Hf4TeSe3 (I4mm)

This crystal was modelled from HfTe (P4/nmm) by replacing 75% of the Te by Se in an ordered pattern.

How was it computed?
We optimised the atoms and lattice with plane-wave r2SCAN+D3(BJ) in our DFT code, keeping the symmetry. For comparison we relaxed it with the hybrid HSE06+D3(BJ) (our DFT code) and rVV10 (our DFT code).

Computing times, on virtual CPUs of a shared Intel Xeon server
Method | k-points | One run
r2SCAN+D3(BJ) (our DFT code) | 8×8×8 | 5.3 min on 2 CPUs
rVV10 (our DFT code) | 8×8×8 | 4 min on 1 CPU
r2SCAN (our DFT code) | 8×8×8 | 4.8 min on 1 CPU
HSE06+D3(BJ) (our DFT code) | 7×7×7 | 4 min on 12 CPUs
RPA@r2SCAN (VASP) | n/a | not given
One run is the wall time to compute the 8-atom cell from scratch, at fixed geometry with those k-points, plus any analysis of its bands, orbitals and charges, which differs between methods. The RPA's time for a cell covers about twenty starts of its program, on the primitive cell and several k-meshes, which count as one run.

HSE06+D3(BJ) (our DFT code): In tests on layered crystals, this functional made a layer's own lattice about 1% too small, and put the layers about 3% too close. HSE06+D3(BJ) tends to make a metal's bands too wide and its moments too large, so a GGA is often nearer to measurement. The density of states is a broadened average over interpolated bands, and can be 20% or more from the value at the Fermi level itself.

Where are the atoms?
data_Hf4TeSe3
_symmetry_space_group_name_H-M 'I4mm'
_symmetry_Int_Tables_number 107
_cell_length_a 5.039
_cell_length_b 5.039
_cell_length_c 13.292
_cell_angle_alpha 90
_cell_angle_beta 90
_cell_angle_gamma 90
loop_
_atom_site_label
_atom_site_fract_x
_atom_site_fract_y
_atom_site_fract_z
Se1 0 0.5 0.1005
Se2 0 0 0.3999
Te1 0 0 0.9271
Hf1 0 0.5 0.3153
Hf2 0 0 0.6702
Hf3 0 0 0.1713

What does the calculation predict?
Property | r2SCAN+D3(BJ) | HSE06+D3(BJ) | rVV10
Formation energy (eV/atom) | −1.113 | −1.213 | −0.872
Volume per atom (Å³) | 21.09 | 19.81 | 22.55
Bulk modulus (GPa) | n/a | n/a | 54
Density of states within 0.4 eV of E_F (states/eV per atom) | 0.39 | 0.19 | 0.43
Shear modulus (GPa) | n/a | n/a | 42

It has no band gap in r2SCAN+D3(BJ), and the states at the Fermi level are mainly Hf d. It has none in HSE06+D3(BJ) either.

What is known of its stability?
At 0 K, r2SCAN+D3(BJ) finds no imaginary vibration at the zone centre. Its r2SCAN+D3(BJ) energy of mixing from HfTe and HfSe in the P4/nmm structure is +8 meV/atom. The RPA's numerical error is about 5 meV per atom in a crystal with a clear gap and 15 in one without, or at times three times that, so it doesn't resolve smaller differences. Between two structures, the frozen 4f shell of Hf can add up to 5 meV per atom for each 1% by which their volumes differ. In RPA@r2SCAN (VASP), at the r2SCAN+D3(BJ) geometry, this crystal's formation energy from the elements is −1.027 eV/atom, and its energy of mixing from HfTe and HfSe in the P4/nmm structure is 10.7 meV/atom.